Relaxed structures: La3Rh2PtSn3

One point defect at a time was put into La3Rh2PtSn3: Sn-on-Rh antisite; Pt-on-Rh antisite; Sn vacancy. The perfect cell has 27 atoms. Its lattice was held, and the atoms relaxed.

La3Rh2PtSn3 (P31m), relaxed in r2SCAN:
{"group": "P31m", "cell": {"a": 7.583, "c": 4.206}, "sites": [["La", "3c", 0, 0.583, 0.9998], ["Pt", "1a", 0, 0, 0.9997], ["Rh", "2b", "1/3", "2/3", 0.5008], ["Sn", "3c", 0, 0.2501, 0.4997]]}

La3Rh2PtSn3 (P31m), relaxed in PBEsol:
{"group": "P31m", "cell": {"a": 7.48, "c": 4.183}, "sites": [["La", "3c", 0, 0.5826, 0.9998], ["Pt", "1a", 0, 0, 0.9997], ["Rh", "2b", "1/3", "2/3", 0.5008], ["Sn", "3c", 0, 0.2513, 0.4997]]}

A neutral Sn-on-Rh antisite in La3Rh2PtSn3 (P31m), 27-atom cell, relaxed in r2SCAN:
{"group": "R3", "cell": {"a": 13.135, "c": 12.618}, "sites": [["La", "9b", 0.1872, 0.4654, 0.3431], ["La", "9b", 0.1894, 0.4668, 0.9878], ["La", "9b", 0.1918, 0.0567, 0.0021], ["Pt", "9b", 0.0008, 0.6651, 0.0003], ["Rh", "3a", 0, 0, 0.1611], ["Rh", "3a", 0, 0, 0.8372], ["Rh", "9b", 0.0015, 0.3301, 0.4997], ["Sn", "3a", 0, 0, 0.4999], ["Sn", "9b", 0.0749, 0.5799, 0.1691], ["Sn", "9b", 0.0794, 0.581, 0.8308], ["Sn", "9b", 0.0833, 0.8351, 0.8344]]}

A neutral Sn-on-Rh antisite in La3Rh2PtSn3 (P31m), 27-atom cell, relaxed in PBEsol:
{"group": "R3", "cell": {"a": 12.956, "c": 12.549}, "sites": [["La", "9b", 0.1877, 0.4657, 0.0091], ["La", "9b", 0.1892, 0.467, 0.6553], ["La", "9b", 0.1921, 0.0561, 0.6685], ["Pt", "9b", 0.0007, 0.6656, 0.6669], ["Rh", "3a", 0, 0, 0.5032], ["Rh", "3a", 0, 0, 0.8284], ["Rh", "9b", 0.001, 0.3307, 0.1665], ["Sn", "3a", 0, 0, 0.1664], ["Sn", "9b", 0.0751, 0.5792, 0.8356], ["Sn", "9b", 0.0806, 0.5812, 0.4977], ["Sn", "9b", 0.0841, 0.836, 0.5009]]}

A neutral Pt-on-Rh antisite in La3Rh2PtSn3 (P31m), 27-atom cell, relaxed in r2SCAN:
{"group": "R3", "cell": {"a": 13.135, "c": 12.618}, "sites": [["La", "9b", 0.1928, 0.4709, 0.3344], ["La", "9b", 0.1929, 0.4708, 0.9986], ["La", "9b", 0.1936, 0.0553, 0.0003], ["Pt", "3a", 0, 0, 0.5], ["Pt", "9b", 0.0001, 0.6663, 0.0001], ["Rh", "3a", 0, 0, 0.167], ["Rh", "3a", 0, 0, 0.8324], ["Rh", "9b", 0.0003, 0.3336, 0.1665], ["Sn", "9b", 0.0808, 0.5817, 0.167], ["Sn", "9b", 0.0832, 0.5832, 0.8332], ["Sn", "9b", 0.0835, 0.5829, 0.5001]]}

A neutral Pt-on-Rh antisite in La3Rh2PtSn3 (P31m), 27-atom cell, relaxed in PBEsol:
{"group": "R3", "cell": {"a": 12.956, "c": 12.549}, "sites": [["La", "9b", 0.1927, 0.471, 0.0011], ["La", "9b", 0.1928, 0.4709, 0.6654], ["La", "9b", 0.1935, 0.0551, 0.6669], ["Pt", "3a", 0, 0, 0.1667], ["Pt", "9b", 0.0002, 0.6664, 0.6668], ["Rh", "3a", 0, 0, 0.499], ["Rh", "3a", 0, 0, 0.8337], ["Rh", "9b", 0.0003, 0.3334, 0.8331], ["Sn", "9b", 0.0813, 0.5813, 0.8337], ["Sn", "9b", 0.0837, 0.5828, 0.4998], ["Sn", "9b", 0.0838, 0.5825, 0.1667]]}

A neutral Sn vacancy in La3Rh2PtSn3 (P31m), 27-atom cell, relaxed in r2SCAN:
26
Lattice="7.5834 0 4.2059 -3.7917 6.5674 4.2059 -3.7917 -6.5674 4.2059" pbc="T T T"
Sn 0.891 -1.662 2.156
Sn 0.891 1.662 2.156
La 3.19 0 4.124
La -1.607 -2.743 4.212
Pt -0.035 0 4.212
La -1.607 2.743 4.212
Sn 5.683 0 6.245
Rh -0.251 -4.172 6.343
Rh -3.805 -2.191 6.329
Rh 3.807 -2.219 6.26
Sn 1.021 -1.644 6.251
Sn 1.021 1.644 6.251
Rh -3.805 2.191 6.329
Rh 3.807 2.219 6.26
Rh -0.251 4.172 6.343
Sn -1.885 0 6.362
La 2.214 -3.839 8.397
La -1.542 -2.647 8.434
Pt -7.439 0 8.444
Pt 0.21 0 8.361
La 3.221 0 8.418
La -1.542 2.647 8.434
La 2.214 3.839 8.397
La -4.387 0 8.474
Sn 0.946 -1.596 10.518
Sn 0.946 1.596 10.518

A neutral Sn vacancy in La3Rh2PtSn3 (P31m), 27-atom cell, relaxed in PBEsol:
26
Lattice="7.4804 0 4.1831 -3.7402 6.4782 4.1831 -3.7402 -6.4782 4.1831" pbc="T T T"
Sn 0.88 -1.65 2.146
Sn 0.88 1.65 2.146
La 3.159 0 4.089
La -1.588 -2.713 4.194
Pt -0.043 0 4.188
La -1.588 2.713 4.194
Rh 3.764 -2.19 6.227
Sn 1.011 -1.623 6.214
Sn 5.596 0 6.22
Sn 1.011 1.623 6.214
Rh 3.764 2.19 6.227
Rh -0.214 -4.141 6.305
Rh -3.755 -2.151 6.298
Sn -1.871 0 6.319
Rh -3.755 2.151 6.298
Rh -0.214 4.141 6.305
La 2.178 -3.787 8.344
Pt 0.18 0 8.316
La 2.178 3.787 8.344
La -1.529 -2.609 8.39
Pt -7.355 0 8.399
La -4.318 0 8.446
La 3.171 0 8.369
La -1.529 2.609 8.39
Sn 0.934 -1.581 10.461
Sn 0.934 1.581 10.461
